Relaxed structures: BaVAsO6

In BaVAsO6, every Ba atom was replaced by Ca or Sr. Each began in the structure of BaVAsO6, and the atoms and the lattice relaxed within its symmetry.

CaVAsO6 (P312), relaxed in PBEsol (GPAW):
{"group": "P312", "cell": {"a": 4.935, "c": 5.014}, "sites": [["As", "1f", "2/3", "1/3", 0.5], ["Ca", "1a", 0, 0, 0], ["O", "6l", 0.3813, 0.0049, 0.7075], ["V", "1d", "1/3", "2/3", 0.5]]}

CaVAsO6 (P312), relaxed in r2SCAN (VASP):
{"group": "P312", "cell": {"a": 4.922, "c": 5.037}, "sites": [["As", "1f", "2/3", "1/3", 0.5], ["Ca", "1a", 0, 0, 0], ["O", "6l", 0.3831, 0.0066, 0.7048], ["V", "1d", "1/3", "2/3", 0.5]]}

SrVAsO6 (P312), relaxed in HSE06 (VASP):
{"group": "P312", "cell": {"a": 4.94, "c": 5.386}, "sites": [["As", "1f", "2/3", "1/3", 0.5], ["O", "6l", 0.3923, 0.0054, 0.6923], ["Sr", "1a", 0, 0, 0], ["V", "1d", "1/3", "2/3", 0.5]]}

SrVAsO6 (P312), relaxed in PBEsol (GPAW):
{"group": "P312", "cell": {"a": 4.972, "c": 5.347}, "sites": [["As", "1f", "2/3", "1/3", 0.5], ["O", "6l", 0.39, 0.0045, 0.6968], ["Sr", "1a", 0, 0, 0], ["V", "1d", "1/3", "2/3", 0.5]]}

SrVAsO6 (P312), held on the lattice of BaVAsO6, relaxed in HSE06 (VASP):
{"group": "P312", "cell": {"a": 4.971, "c": 5.741}, "sites": [["As", "1f", "2/3", "1/3", 0.5], ["O", "6l", 0.3917, 0.0052, 0.6817], ["Sr", "1a", 0, 0, 0], ["V", "1d", "1/3", "2/3", 0.5]]}

SrVAsO6 (P312), held on the lattice of BaVAsO6, relaxed in PBEsol (GPAW):
{"group": "P312", "cell": {"a": 5.009, "c": 5.712}, "sites": [["As", "1f", "2/3", "1/3", 0.5], ["O", "6l", 0.3887, 0.0042, 0.6854], ["Sr", "1a", 0, 0, 0], ["V", "1d", "1/3", "2/3", 0.5]]}

SrVAsO6 (P312), held on the lattice of BaVAsO6, relaxed in r2SCAN (VASP):
{"group": "P312", "cell": {"a": 4.99, "c": 5.746}, "sites": [["As", "1f", "2/3", "1/3", 0.5], ["O", "6l", 0.3903, 0.006, 0.6828], ["Sr", "1a", 0, 0, 0], ["V", "1d", "1/3", "2/3", 0.5]]}
